Relaxed structures: GaTa4Se8

One point defect at a time was put into GaTa4Se8: Se vacancy (3-fold site); Ga-on-Se antisite (3-fold site); Ta interstitial. The perfect cell has 26 atoms. Its lattice was held, and the atoms relaxed.

GaTa4Se8 (F-43m), relaxed in PBEsol (VASP):
{"group": "F-43m", "cell": {"a": 10.341}, "sites": [["Ga", "4b", 0, 0, 0.5], ["Se", "16e", 0.1359, 0.1359, 0.6359], ["Se", "16e", 0.1368, 0.1368, 0.1368], ["Ta", "16e", 0.1025, 0.1025, 0.8975]]}

A neutral Se vacancy (3-fold site) in GaTa4Se8 (F-43m), 26-atom cell, relaxed in PBEsol (VASP):
25
Lattice="0 5.1707 -5.1707 0 5.1707 5.1707 10.3414 0 0" pbc="T T T"
Se 1.399 3.837 -3.749
Se 8.965 3.711 -1.46
Se 3.852 3.782 -1.389
Se 6.605 6.546 -1.431
Se 1.379 6.602 -1.362
Se 1.399 1.422 -1.334
Ta 6.347 4.066 -1.105
Ta 4.119 6.272 -0.97
Ga 5.126 0.015 0.015
Ga 10.293 5.13 -0.041
Ta 9.27 9.255 0.897
Ta 1.123 1.117 1.117
Ta 4.119 4.201 1.102
Ta 6.175 6.222 1.051
Se 6.592 8.921 1.336
Se 9.004 1.396 1.396
Se 6.605 3.74 1.375
Se 1.379 3.809 1.432
Se 8.918 6.541 1.37
Se 3.793 1.459 1.459
Se 3.711 6.659 1.489
Se 3.744 3.782 3.782
Se 6.592 6.507 3.75
Ta 0.903 4.113 4.113
Ta 9.27 6.068 4.084

A neutral Ga-on-Se antisite (3-fold site) in GaTa4Se8 (F-43m), 26-atom cell, relaxed in PBEsol (VASP):
26
Lattice="0 5.1707 -5.1707 0 5.1707 5.1707 10.3414 0 0" pbc="T T T"
Se 1.383 3.783 -3.777
Se 6.571 3.776 -3.724
Se 1.383 1.394 -1.387
Se 6.571 1.447 -1.394
Se 8.963 3.737 -1.433
Se 1.424 6.587 -1.405
Se 6.69 6.703 -1.386
Se 3.812 3.873 -1.298
Ta 4.212 6.373 -1.095
Ta 6.318 4.223 -0.948
Ga 5.223 0.005 0.005
Ga 0.019 5.134 -0.037
Ta 9.218 9.24 0.923
Ta 6.217 6.219 1.049
Ta 1.118 1.073 1.073
Ta 4.212 4.076 1.203
Se 3.803 1.407 1.407
Se 9.018 1.417 1.417
Se 1.424 3.765 1.417
Se 3.715 6.547 1.377
Se 8.932 6.546 1.375
Se 6.69 3.785 1.533
Ga 8.57 3.481 3.481
Se 3.7 3.833 3.833
Ta 0.863 4.066 4.066
Ta 9.218 6.094 4.069

A neutral Ta interstitial in GaTa4Se8 (F-43m), 26-atom cell, relaxed in PBEsol (VASP):
27
Lattice="0 5.1707 -5.1707 0 5.1707 5.1707 10.3414 0 0" pbc="T T T"
Ta 9.342 4.266 -4.133
Ta 1.063 6.228 -4.083
Se 3.79 6.569 -3.749
Se 3.881 3.647 -1.501
Se 6.541 6.333 -1.549
Se 3.722 8.811 -1.483
Se 9.043 3.87 -1.413
Se 1.415 6.55 -1.382
Ta 9.009 1.235 -0.983
Ta 6.397 3.737 -1.012
Ta 4.059 6.108 -1.027
Ta 1.03 9.234 -1.041
Ga 4.955 10.079 0.021
Ga 0.034 5.217 0.131
Ta 6.704 1.514 0.93
Ta 6.189 6.238 0.95
Ta 4.251 4.096 0.981
Se 1.49 3.763 1.404
Se 3.723 6.558 1.414
Se 8.921 6.688 1.403
Se 1.481 8.926 1.401
Se 6.651 8.919 1.421
Se 9.081 1.61 1.603
Se 6.768 3.904 1.561
Se 6.484 6.437 3.563
Se 8.921 3.892 3.727
Se 1.269 6.555 3.76
